Relaxed structures: Ga3Al3NAs5

One point defect at a time was put into Ga3Al3NAs5: Al vacancy (next to 2 N); Al-on-As antisite (site 1 of 5); As vacancy (site 4 of 5). The perfect cell has 24 atoms. Its lattice was held, and the atoms relaxed.

A neutral Al vacancy (next to 2 N) in Ga3Al3NAs5 (Pm), 24-atom cell, relaxed in r2SCAN (doubtful: the result may have an error that comes from the set-up or the analysis):
23
Lattice="5.3983 -3.8523 0.0074 -5.3983 -3.8523 -0.0074 -0.0158 -3.8523 -11.715" pbc="T T T"
As 4.05 -7.705 -9.939
Ga -2.795 -5.781 -9.763
Ga 2.603 -5.776 -9.755
As -1.34 -7.705 -9.574
Ga -0.219 -3.852 -7.755
As -4.034 -5.852 -7.628
As 1.364 -5.704 -7.62
Ga 0.037 -7.705 -7.45
As -1.433 -3.852 -5.631
Al -2.914 -5.838 -5.379
Al 2.484 -5.719 -5.372
As -1.266 -7.705 -5.257
N -3.978 -6.131 -3.926
N 1.421 -5.426 -3.919
Al 0.433 -3.852 -3.902
As 4.191 -3.852 -2.607
Ga -2.881 -5.861 -2.406
Ga 2.517 -5.696 -2.398
As -1.424 -3.852 -2.171
Al 0.03 -7.705 -0.366
As 1.365 -5.715 -0.181
As 1.365 -1.989 -0.181
Al -0.192 -3.852 -0.048

A neutral Al vacancy (next to 2 N) in Ga3Al3NAs5 (Pm), 24-atom cell, relaxed in PBEsol (doubtful: the result may have an error that comes from the set-up or the analysis):
23
Lattice="5.3825 -3.8458 0.0067 -5.3825 -3.8458 -0.0067 -0.0142 -3.8458 -11.7174" pbc="T T T"
As 4.048 -7.692 -9.952
Ga -2.785 -5.772 -9.767
Ga 2.597 -5.765 -9.76
As -1.324 -7.692 -9.558
Ga -0.23 -3.846 -7.76
As -4.014 -5.853 -7.628
As 1.369 -5.685 -7.621
Ga 0.047 -7.692 -7.433
As -1.432 -3.846 -5.628
Al -2.909 -5.834 -5.373
Al 2.474 -5.704 -5.367
As -1.246 -7.692 -5.247
N -3.989 -6.103 -3.921
N 1.394 -5.434 -3.914
Al 0.427 -3.846 -3.9
As -1.182 -7.692 -2.635
Ga -2.869 -5.862 -2.41
Ga 2.513 -5.675 -2.403
As -1.432 -3.846 -2.18
Al 0.035 -7.692 -0.383
As 1.37 -5.696 -0.186
As 1.37 -1.996 -0.186
Al -0.211 -3.846 -0.047

A neutral Al-on-As antisite (site 1 of 5) in Ga3Al3NAs5 (Pm), 24-atom cell, relaxed in r2SCAN:
24
Lattice="5.3983 -3.8523 0.0074 -5.3983 -3.8523 -0.0074 -0.0158 -3.8523 -11.715" pbc="T T T"
As -1.394 -7.705 -9.789
As 4.031 -7.705 -9.82
Ga -2.793 -5.764 -9.775
Ga 2.605 -5.793 -9.768
Ga -0.079 -3.852 -7.807
Ga -0.128 -7.705 -7.743
As -4.052 -5.766 -7.67
As 1.346 -5.791 -7.663
Al -1.278 -3.852 -5.678
As -1.336 -7.705 -5.631
Al -2.995 -5.786 -5.423
Al 2.403 -5.77 -5.415
Al 0.465 -7.705 -3.883
Al 0.556 -3.852 -3.893
N -4.034 -5.772 -3.834
N 1.364 -5.785 -3.826
Ga -2.781 -5.768 -2.282
Ga 2.617 -5.789 -2.275
As -1.3 -3.852 -2.235
As 4.082 -3.852 -2.182
As 1.352 -5.779 -0.155
As 1.352 -1.925 -0.155
Al -0.081 -3.852 -0.118
Al 5.318 -3.852 -0.122

A neutral Al-on-As antisite (site 1 of 5) in Ga3Al3NAs5 (Pm), 24-atom cell, relaxed in PBEsol:
24
Lattice="5.3825 -3.8458 0.0067 -5.3825 -3.8458 -0.0067 -0.0142 -3.8458 -11.7174" pbc="T T T"
As -1.389 -7.692 -9.799
As 4.021 -7.692 -9.811
Ga -2.795 -5.754 -9.776
Ga 2.588 -5.783 -9.77
Ga -0.083 -3.846 -7.788
Ga -0.136 -7.692 -7.742
As -4.036 -5.755 -7.662
As 1.347 -5.782 -7.655
As -1.321 -7.692 -5.618
Al -1.287 -3.846 -5.649
Al -2.987 -5.788 -5.413
Al 2.396 -5.749 -5.406
Al 0.505 -7.692 -3.889
Al 0.599 -3.846 -3.895
N -4.034 -5.771 -3.825
N 1.349 -5.767 -3.818
Ga -2.775 -5.761 -2.286
Ga 2.608 -5.776 -2.279
As -1.299 -3.846 -2.284
As 4.075 -3.846 -2.206
As 1.349 -5.769 -0.161
As 1.349 -1.923 -0.161
Al -0.095 -3.846 -0.145
Al 5.289 -3.846 -0.13

A neutral As vacancy (site 4 of 5) in Ga3Al3NAs5 (Pm), 24-atom cell, relaxed in r2SCAN:
23
Lattice="5.3983 -3.8523 0.0074 -5.3983 -3.8523 -0.0074 -0.0158 -3.8523 -11.715" pbc="T T T"
Al 4.891 -7.705 -11.401
Ga 2.865 -6.025 -9.958
Ga -2.533 -5.532 -9.966
As -1.409 -7.705 -9.787
As 1.466 -5.881 -7.784
As -3.932 -5.676 -7.792
Ga -0.134 -7.705 -7.742
Ga 0.192 -3.852 -7.643
As -1.318 -3.852 -5.734
As -1.363 -7.705 -5.616
Al -2.862 -5.769 -5.48
Al 2.536 -5.788 -5.473
N -4.038 -5.744 -3.957
Al 0.378 -7.705 -3.857
N 1.36 -5.813 -3.949
Al 0.417 -3.852 -3.933
Ga -2.884 -5.752 -2.279
Ga 2.514 -5.804 -2.272
As -1.337 -3.852 -2.185
As 3.996 -3.852 -2.02
As 1.237 -5.881 -0.096
Al -0.058 -3.852 -0.088
As 1.237 -1.823 -0.096

A neutral As vacancy (site 4 of 5) in Ga3Al3NAs5 (Pm), 24-atom cell, relaxed in PBEsol:
23
Lattice="5.3825 -3.8458 0.0067 -5.3825 -3.8458 -0.0067 -0.0142 -3.8458 -11.7174" pbc="T T T"
Al 4.879 -7.692 -11.352
Ga 2.852 -6.038 -9.942
Ga -2.531 -5.499 -9.948
As -1.417 -7.692 -9.787
As 1.461 -5.869 -7.79
As -3.922 -5.669 -7.797
Ga -0.139 -7.692 -7.738
Ga 0.138 -3.846 -7.736
As -1.307 -3.846 -5.753
As -1.353 -7.692 -5.598
Al -2.858 -5.758 -5.479
Al 2.525 -5.78 -5.472
N -4.033 -5.741 -3.951
N 1.35 -5.797 -3.944
Al 0.445 -3.846 -3.948
Al 0.402 -7.692 -3.843
Ga 2.512 -5.788 -2.279
Ga -2.87 -5.75 -2.285
As -1.331 -3.846 -2.209
As 4.005 -3.846 -1.996
As 1.244 -5.878 -0.096
Al -0.062 -3.846 -0.095
As 1.244 -1.813 -0.096
